Relaxed structures: CuInTe2

In CuInTe2, every In atom was replaced by Sc, Y or Tl. Each began in the structure of CuInTe2, and the atoms and the lattice relaxed within its symmetry.

CuScTe2 (I-42d), relaxed in r2SCAN+SOC:
{"group": "I-42d", "cell": {"a": 6.238, "c": 12.493}, "sites": [["Cu", "4a", 0, 0, 0], ["Sc", "4b", 0, 0, 0.5], ["Te", "8d", 0.2233, 0.75, 0.125]]}

CuScTe2 (I-42d), relaxed in HISS:
{"group": "I-42d", "cell": {"a": 6.247, "c": 12.619}, "sites": [["Cu", "4a", 0, 0, 0], ["Sc", "4b", 0, 0, 0.5], ["Te", "8d", 0.2282, 0.75, 0.125]]}

CuYTe2 (I-42d), relaxed in PBEsol:
{"group": "I-42d", "cell": {"a": 6.394, "c": 12.494}, "sites": [["Cu", "4a", 0, 0, 0], ["Te", "8d", 0.2032, 0.75, 0.125], ["Y", "4b", 0, 0, 0.5]]}

CuYTe2 (I-42d), relaxed in r2SCAN+SOC:
{"group": "I-42d", "cell": {"a": 6.432, "c": 12.826}, "sites": [["Cu", "4a", 0, 0, 0], ["Te", "8d", 0.206, 0.75, 0.125], ["Y", "4b", 0, 0, 0.5]]}

CuYTe2 (I-42d), relaxed in HSE06:
{"group": "I-42d", "cell": {"a": 6.428, "c": 13.043}, "sites": [["Cu", "4a", 0, 0, 0], ["Te", "8d", 0.2104, 0.75, 0.125], ["Y", "4b", 0, 0, 0.5]]}

CuYTe2 (I-42d), relaxed in HISS:
{"group": "I-42d", "cell": {"a": 6.419, "c": 13.067}, "sites": [["Cu", "4a", 0, 0, 0], ["Te", "8d", 0.2107, 0.75, 0.125], ["Y", "4b", 0, 0, 0.5]]}

CuTlTe2 (I-42d), relaxed in r2SCAN+SOC:
{"group": "I-42d", "cell": {"a": 6.299, "c": 12.632}, "sites": [["Cu", "4a", 0, 0, 0], ["Te", "8d", 0.2045, 0.75, 0.125], ["Tl", "4b", 0, 0, 0.5]]}

CuTlTe2 (I-42d), relaxed in HSE06:
{"group": "I-42d", "cell": {"a": 6.298, "c": 12.694}, "sites": [["Cu", "4a", 0, 0, 0], ["Te", "8d", 0.2121, 0.75, 0.125], ["Tl", "4b", 0, 0, 0.5]]}

CuTlTe2 (I-42d), relaxed in HISS:
{"group": "I-42d", "cell": {"a": 6.263, "c": 12.61}, "sites": [["Cu", "4a", 0, 0, 0], ["Te", "8d", 0.2157, 0.75, 0.125], ["Tl", "4b", 0, 0, 0.5]]}

CuYTe2 (I-42d), held on the lattice of CuInTe2, relaxed in r2SCAN:
{"group": "I-42d", "cell": {"a": 6.233, "c": 12.487}, "sites": [["Cu", "4a", 0, 0, 0], ["Te", "8d", 0.2012, 0.75, 0.125], ["Y", "4b", 0, 0, 0.5]]}

CuYTe2 (I-42d), held on the lattice of CuInTe2, relaxed in PBEsol:
{"group": "I-42d", "cell": {"a": 6.179, "c": 12.389}, "sites": [["Cu", "4a", 0, 0, 0], ["Te", "8d", 0.1996, 0.75, 0.125], ["Y", "4b", 0, 0, 0.5]]}

CuYTe2 (I-42d), held on the lattice of CuInTe2, relaxed in r2SCAN+SOC:
{"group": "I-42d", "cell": {"a": 6.235, "c": 12.488}, "sites": [["Cu", "4a", 0, 0, 0], ["Te", "8d", 0.2013, 0.75, 0.125], ["Y", "4b", 0, 0, 0.5]]}

CuYTe2 (I-42d), held on the lattice of CuInTe2, relaxed in HSE06:
{"group": "I-42d", "cell": {"a": 6.25, "c": 12.531}, "sites": [["Cu", "4a", 0, 0, 0], ["Te", "8d", 0.2044, 0.75, 0.125], ["Y", "4b", 0, 0, 0.5]]}

CuYTe2 (I-42d), held on the lattice of CuInTe2, relaxed in HISS:
{"group": "I-42d", "cell": {"a": 6.223, "c": 12.469}, "sites": [["Cu", "4a", 0, 0, 0], ["Te", "8d", 0.2038, 0.75, 0.125], ["Y", "4b", 0, 0, 0.5]]}
